Computed properties of YSc3Al2N6 (Pm)

This crystal was built from YSc5N6 (P2/m; itself made from ScN by substitution) by replacing 40% of the Sc by Al in an ordered pattern.

Method
The geometry is from r2SCAN (VASP, 520 eV cutoff) under symmetry constraints. Single-point runs followed with mBJ (VASP). Values from PBE (VASP) follow a separate relaxation.

Computing times, on virtual CPUs of a shared server
Method | k-points | One run
r2SCAN (VASP) | 5×8×3 | 4.8 min on 1 CPU
PBE (VASP) | 5×8×3 | 2.4 min on 1 CPU
mBJ (VASP) | 5×8×3 | 26 min on 1 CPU
One run is the wall time to compute the 12-atom cell from scratch, at fixed geometry with those k-points, plus any analysis of its bands, orbitals and charges, which differs between methods.

Structure
The crystal is monoclinic (Pm). Its primitive cell in fractional coordinates:
a, b, c = 5.538, 3.161, 7.985 Å; α, β, γ = 90°, 92.03°, 90°
N 0.5024 0 0.9962
N 0.3264 0.5 0.6764
N 0.2463 0 0.3595
N 0.9966 0.5 0.9942
N 0.7783 0 0.6541
N 0.7284 0.5 0.2646
Al 0.8065 0 0.1354
Al 0.4496 0 0.5553
Sc 0.659 0.5 0.8343
Sc 0.3657 0.5 0.1897
Sc 0.1656 0 0.8561
Y 0.9753 0.5 0.4842

Stability
At 0 K, the machine-learned potential PET-MAD-S 1.6 finds no imaginary vibration in a supercell of 24 atoms. Its r2SCAN energy of mixing from YSc5N6 and YAl5N6 in the P2/m structure is +82 meV/atom.

Properties
Band gap (eV): r2SCAN gives 1.41, mBJ gives 1.88, PBE gives 1.03
Formation energy (eV/atom): r2SCAN gives −1.765, PBE gives −1.492
Volume per atom (Å³): r2SCAN gives 11.64, PBE gives 11.75
Harmonic-mean electron mass (m_e): r2SCAN gives 0.526, mBJ gives 0.552, PBE gives 0.534
Harmonic-mean hole mass (m_e): r2SCAN gives 0.50, mBJ gives 0.73, PBE gives 0.48

In r2SCAN the gap is direct; the valence edge is mainly N p; the conduction edge is mainly Sc d and Y d.